Relaxed structures: CaC6

One point defect at a time was put into CaC6: C vacancy; Ca vacancy; Ca interstitial. The perfect cell has 42 atoms. Its lattice was held, and the atoms relaxed.

CaC6 (P63/mmc), relaxed in PBEsol:
{"group": "P6_3/mmc", "cell": {"a": 4.324, "c": 8.915}, "sites": [["C", "12i", 0, 0.3333, 0], ["Ca", "2d", "1/3", "2/3", 0.75]]}

A neutral C vacancy in CaC6 (P63/mmc), 42-atom cell, relaxed in r2SCAN:
41
Lattice="0 7.4934 0 -6.4894 3.7467 0 0 0 8.976" pbc="T T T"
C -3.315 3.747 0
C -0.515 3.747 0
C -5.562 7.493 0
C -2.694 7.493 0
C -1.241 7.493 0
C -0.494 1.262 0.078
C -2.663 4.979 0.079
C -1.218 5.007 0.113
C -3.42 6.237 0.072
C -4.87 6.245 0.221
C -5.621 5.045 0.554
Ca -4.81 3.07 1.721
Ca -0.141 2.619 2.308
Ca -2.184 6.322 2.298
C -3.009 2.499 4.44
C -5.162 8.746 4.427
C -3.728 8.746 4.445
C -5.884 9.992 4.416
C -0.841 1.247 4.451
C -1.566 2.5 4.511
C -5.162 3.747 4.488
C -3.73 3.747 4.488
C -0.843 3.747 4.488
C -3.009 4.994 4.536
C -1.566 4.993 4.465
C -5.162 6.241 4.549
C -3.728 6.241 4.531
C -0.841 6.247 4.525
C -5.881 7.493 4.488
C -3.011 7.493 4.488
C -1.563 7.493 4.488
C -5.884 4.995 4.56
Ca -0.141 4.874 6.668
Ca -2.184 8.664 6.678
Ca -4.81 4.423 7.255
C -5.621 9.942 8.422
C -4.87 8.742 8.755
C -2.663 2.515 8.897
C -1.218 2.487 8.863
C -0.494 6.231 8.898
C -3.42 8.75 8.904

A neutral C vacancy in CaC6 (P63/mmc), 42-atom cell, relaxed in PBEsol:
41
Lattice="0 7.4886 0 -6.4853 3.7443 0 0 0 8.9152" pbc="T T T"
C -3.345 3.744 0
C -0.541 3.744 0
C -5.584 7.489 0
C -2.715 7.489 0
C -1.264 7.489 0
C -0.518 1.258 0.071
C -2.689 4.979 0.079
C -1.245 5.003 0.104
C -3.44 6.235 0.078
C -4.889 6.238 0.205
C -5.635 5.037 0.531
Ca -4.832 3.085 1.718
Ca -0.114 2.607 2.286
Ca -2.16 6.307 2.28
C -0.821 1.246 4.423
C -2.987 2.497 4.415
C -1.545 4.991 4.441
C -5.139 8.74 4.403
C -3.705 8.74 4.422
C -5.86 9.985 4.392
C -1.545 2.497 4.474
C -5.139 3.744 4.458
C -3.706 3.744 4.458
C -0.822 3.744 4.458
C -5.86 4.992 4.523
C -2.987 4.992 4.5
C -5.139 6.237 4.512
C -3.705 6.237 4.493
C -0.821 6.242 4.492
C -5.858 7.489 4.458
C -2.988 7.489 4.458
C -1.542 7.489 4.458
Ca -0.114 4.882 6.629
Ca -2.16 8.671 6.636
Ca -4.832 4.404 7.197
C -5.635 9.94 8.384
C -4.889 8.74 8.71
C -2.689 2.51 8.836
C -1.245 2.486 8.811
C -0.518 6.231 8.845
C -3.44 8.743 8.837

A neutral Ca vacancy in CaC6 (P63/mmc), 42-atom cell, relaxed in r2SCAN:
{"group": "P-62m", "cell": {"a": 7.493, "c": 8.976}, "sites": [["C", "12l", 0.1102, 0.8894, 0.2472], ["C", "12l", 0.1107, 0.5555, 0.2473], ["C", "12l", 0.2216, 0.4434, 0.2497], ["Ca", "2c", "1/3", "2/3", 0], ["Ca", "3g", 0, 0.6594, 0.5]]}

A neutral Ca vacancy in CaC6 (P63/mmc), 42-atom cell, relaxed in PBEsol:
{"group": "P-62m", "cell": {"a": 7.489, "c": 8.915}, "sites": [["C", "12l", 0.1103, 0.2209, 0.253], ["C", "12l", 0.1108, 0.5553, 0.2531], ["C", "12l", 0.2217, 0.7782, 0.2509], ["Ca", "2d", "1/3", "2/3", 0.5], ["Ca", "3f", 0, 0.3405, 0]]}

A neutral Ca interstitial in CaC6 (P63/mmc), 42-atom cell, relaxed in r2SCAN (doubtful: the cell, or its vacuum, may be too small for this result):
{"group": "Amm2", "cell": {"a": 8.976, "b": 12.979, "c": 7.493}, "sites": [["C", "8f", 0.2437, 0.0556, 0.1678], ["C", "8f", 0.2464, 0.1112, 0.6675], ["C", "8f", 0.2498, 0.111, 0.0007], ["C", "8f", 0.2506, 0.111, 0.3348], ["C", "8f", 0.2526, 0.2222, 0.334], ["C", "8f", 0.2542, 0.2222, 0.0002], ["C", "8f", 0.2593, 0.0554, 0.834], ["C", "8f", 0.2609, 0.0555, 0.5011], ["C", "8f", 0.2665, 0.2224, 0.667], ["Ca", "2a", 0, 0, 0.404], ["Ca", "2a", 0, 0, 0.924], ["Ca", "2b", 0.5, 0, 0.3102], ["Ca", "4d", 0, 0.2498, 0.6606], ["Ca", "4e", 0.5, 0.1646, 0.839]]}

A neutral Ca interstitial in CaC6 (P63/mmc), 42-atom cell, relaxed in PBEsol (doubtful: the cell, or its vacuum, may be too small for this result):
{"group": "Amm2", "cell": {"a": 8.915, "b": 12.971, "c": 7.489}, "sites": [["C", "8f", 0.2331, 0.2224, 0.3331], ["C", "8f", 0.2398, 0.0555, 0.499], ["C", "8f", 0.241, 0.0555, 0.1661], ["C", "8f", 0.2456, 0.2222, 0.9999], ["C", "8f", 0.2467, 0.2222, 0.6662], ["C", "8f", 0.2488, 0.111, 0.6654], ["C", "8f", 0.2498, 0.1109, 0.9994], ["C", "8f", 0.2515, 0.1113, 0.3327], ["C", "8f", 0.2559, 0.0556, 0.8323], ["Ca", "2a", 0, 0, 0.6896], ["Ca", "2b", 0.5, 0, 0.0708], ["Ca", "2b", 0.5, 0, 0.6017], ["Ca", "4d", 0, 0.1654, 0.1573], ["Ca", "4e", 0.5, 0.2482, 0.3401]]}
